Relaxed structures: Pt3NiGe2Si2

In Pt3NiGe2Si2, every Ni atom was replaced by Co, Ru or Pd. Each began in the structure of Pt3NiGe2Si2, and the atoms and the lattice relaxed within its symmetry.

Pt3PdGe2Si2 (Pm), relaxed in PBEsol (VASP):
{"group": "Pm", "cell": {"a": 5.684, "b": 3.613, "c": 6.014, "beta": 90.1}, "sites": [["Ge", "1a", 0.1829, 0, 0.4156], ["Ge", "1b", 0.3174, 0.5, 0.9175], ["Pd", "1b", 0.5048, 0.5, 0.3083], ["Pt", "1a", 0.5136, 0, 0.688], ["Pt", "1a", 0.9935, 0, 0.8082], ["Pt", "1b", 0.9847, 0.5, 0.1934], ["Si", "1a", 0.686, 0, 0.0844], ["Si", "1b", 0.8171, 0.5, 0.5845]]}

Pt3PdGe2Si2 (Pm), held on the lattice of Pt3NiGe2Si2, relaxed in PBEsol (VASP):
{"group": "Pm", "cell": {"a": 5.575, "b": 3.57, "c": 5.942, "beta": 90.37}, "sites": [["Ge", "1a", 0.1801, 0, 0.5851], ["Ge", "1b", 0.3218, 0.5, 0.0818], ["Pd", "1b", 0.5009, 0.5, 0.6894], ["Pt", "1a", 0.5157, 0, 0.3142], ["Pt", "1a", 0.9972, 0, 0.1901], ["Pt", "1b", 0.9827, 0.5, 0.8086], ["Si", "1a", 0.6815, 0, 0.9151], ["Si", "1b", 0.8199, 0.5, 0.4157]]}
